Relaxed structures: Pb2TeS

Films of Pb2TeS with (11-20) faces were cut to different thicknesses. Each has the bulk's composition, and bare surfaces. Indices refer to the conventional cell of the ordered crystal (R-3m). On the cubic axes of the simpler crystal in which S and Te aren't told apart, (11-20) is of the type {110}. The in-plane lattice was held at the bulk's, and all atoms relaxed.

The (11-20) surface of Pb2TeS (R-3m), 4.4 Å film, relaxed in PBE (VASP):
8
Lattice="7.6996 -0.0003 0 -2.5612 7.2531 0 0 0 15.2206" pbc="T T F"
Te 3.85 0 6.419
Pb 1.157 1.898 6.691
Pb 3.981 5.355 6.691
S -1.281 3.627 6.944
S 0 0 8.276
Pb 5.262 1.728 8.53
Pb -0.123 5.524 8.53
Te 2.569 3.626 8.802

The (11-20) surface of Pb2TeS (R-3m), 6.7 Å film, relaxed in PBE (VASP):
12
Lattice="7.6996 -0.0003 0 -2.5612 7.2531 0 0 0 17.4412" pbc="T T F"
Te 3.85 0 6.346
Pb 0.932 1.837 6.648
Pb 4.207 5.416 6.648
S -1.281 3.627 6.793
S 0 0 8.721
Pb 5.129 1.707 8.721
Te 2.569 3.626 8.721
Pb 0.01 5.546 8.721
S -1.281 3.627 10.648
Pb 0.932 1.837 10.793
Pb 4.207 5.416 10.793
Te 3.85 0 11.095

The (11-20) surface of Pb2TeS (R-3m), 8.9 Å film, relaxed in PBE (VASP):
16
Lattice="7.6996 -0.0003 0 -2.5612 7.2531 0 0 0 19.6619" pbc="T T F"
Te 3.85 0 6.256
Pb 1.079 1.832 6.543
Pb 4.059 5.42 6.543
S -1.281 3.627 6.701
S 0 0 8.287
Pb 5.241 1.75 8.376
Pb -0.103 5.502 8.376
Te 2.569 3.626 8.551
Te 3.85 0 11.111
Pb 1.178 1.876 11.286
Pb 3.96 5.377 11.286
S -1.281 3.627 11.375
S 0 0 12.961
Pb 5.34 1.794 13.119
Pb -0.202 5.459 13.119
Te 2.569 3.626 13.405
